Crystal record: LaMg6In2 (P4/mmm)

LaMg6In2 was built from SrMg6Ga2 (P4/mmm) by replacing Ga by In, then replacing Sr by La.

PBEsol: plane-wave DFT (our DFT code), gave the structure
HSE06: hybrid DFT (our DFT code), relaxed for itself
PET-OMat-S: machine-learned potential, relaxed for itself
r2SCAN: meta-GGA DFT (VASP), relaxed for itself

Computing times, on virtual CPUs of a shared AMD EPYC server
Method | k-points | One run
PBEsol (our DFT code) | 7×7×3 | 25 s on 1 CPU
r2SCAN (VASP) | 7×7×3 | not given
HSE06 (our DFT code) | 7×7×3 | 42 s on 4 CPUs
PET-OMat-S | n/a | under 1 s on 1 CPU
One run is the wall time to compute the 9-atom cell from scratch, at fixed geometry with those k-points, plus any analysis of its bands, orbitals and charges, which differs between methods.

PBEsol: This metal's shear constants change too much with the k-mesh or smearing to give. HSE06 tends to make a metal's bands too wide and its moments too large, so a GGA is often nearer to measurement. The density of states is a broadened average over interpolated bands, and can be 20% or more from the value at the Fermi level itself.

Formation energy (eV/atom): PBEsol gives −0.186, HSE06 gives −0.224, PET-OMat-S gives −0.169, r2SCAN gives −0.239
Volume per atom (Å³): PBEsol gives 24.46, HSE06 gives 25.07, PET-OMat-S gives 25.28, r2SCAN gives 24.82
Bulk modulus (GPa): PBEsol gives 45, PET-OMat-S gives 40, r2SCAN gives 45
Density of states at E_F (states/eV per atom): PBEsol gives 0.43, HSE06 gives 0.32, r2SCAN gives 0.36
Highest phonon at Γ (cm⁻¹): PBEsol gives 258, HSE06 gives 255, PET-OMat-S gives 240, r2SCAN gives 262

It has no band gap in PBEsol. It has none in HSE06 either.

At 0 K, PBEsol finds no imaginary vibration at the zone centre.

The crystal is tetragonal (P4/mmm). Its primitive cell in POSCAR format:
LaMg6In2
1.0
4.5982 0 0
0 4.5982 0
0 0 10.4114
Mg In La
6 2 1
Direct
0 0 0.5
0.5 0.5 0.5
0 0.5 0.2933
0 0.5 0.7067
0.5 0 0.2933
0.5 0 0.7067
0.5 0.5 0.1313
0.5 0.5 0.8687
0 0 0